Hexagonal TmY2Co13C2 from first principles

The starting structure is that of Y3Co13B2 (P6/mmm), with the Y on one of its sites replaced by Tm, and B replaced by C.

VASP relaxed the atoms and the lattice in PBE, with PBE PAW potentials (C, Co, Y_sv, Tm_3), a 520 eV cutoff, Gaussian smearing of 0.1 eV and 6×6×3 k-points along the computed cell's own vectors. The spins are collinear and spin–orbit coupling is left out, so no moment has an orbital part. An atom's moment is the part within a sphere round it, so the atoms' moments needn't add up to the cell's. In a test, such moments on V to Ni lay typically 0.2 to 0.4 μB from measured ordered moments.

Computing times, on virtual CPUs of a shared Intel Xeon server
Method | k-points | Work | Runs | Total CPU time
PBE (VASP) | 6×6×3 | 1 cell of 18 atoms, relaxed | 11 | 5 h
A total includes any relaxation, mostly from another method's geometry, and further runs for band edges, spin states, other properties or references, whose cells and meshes can differ.

The 4f electrons of Tm are frozen in the core, as in Tm³⁺, so no computed moment includes theirs. By Hund's rules the free ion has 7 μB, from spin and orbit together, and a crystal's field can lower that. The PBE formation energy is against the pure elements, each relaxed by the same method, and has no fitted corrections. In a test on known compounds, such values lay typically 0.05 eV per atom from measured enthalpies, and over 0.18 in one case of ten. It doesn't show whether the crystal is stable against other compounds.

The crystal is hexagonal (P6/mmm). Its 18-atom cell in extended XYZ format, in Å:
18
Lattice="4.9655 0 0 -2.4827 4.3002 0 0 0 10.5864" pbc="T T T"
C 0 2.867 0
C 2.483 1.433 0
Co -1.241 2.15 1.32
Co 2.483 0 1.32
Co 1.241 2.15 1.32
Co -1.241 2.15 9.266
Co 2.483 0 9.266
Co 1.241 2.15 9.266
Co 0 2.867 3.348
Co 2.483 1.433 3.348
Co 2.483 1.433 7.239
Co 0 2.867 7.239
Co -1.241 2.15 5.293
Co 2.483 0 5.293
Co 1.241 2.15 5.293
Y 0 0 3.368
Y 0 0 7.218
Tm 0 0 0

Spin moments in μB, without the 4f electrons of Tm, in the same order of atoms:
PBE: −0.02 −0.02 0.44 0.44 0.44 0.44 0.44 0.44 1.57 1.57 1.57 1.57 1.53 1.53 1.53 −0.23 −0.23 −0.14

Property | Method and value
Net spin moment of the 18-atom cell, without the 4f electrons of Tm | PBE gives 12.56 μB
Formation energy | PBE gives −0.155 eV/atom
Volume | PBE gives 12.56 Å³ per atom

In PBE the state given has parallel spins, and no gap or one of under 0.1 eV. Its spins started with sizes of 2.5 μB on Co. The crystal was first relaxed from a start with parallel spins, and two other patterns of signs were then tried at that geometry. Both ended with much the same moments as the first. An order that wasn't tried may lie lower. The relaxation kept the symmetry of the atoms and their starting spins. Any distortions of under 0.02 Å were then averaged out.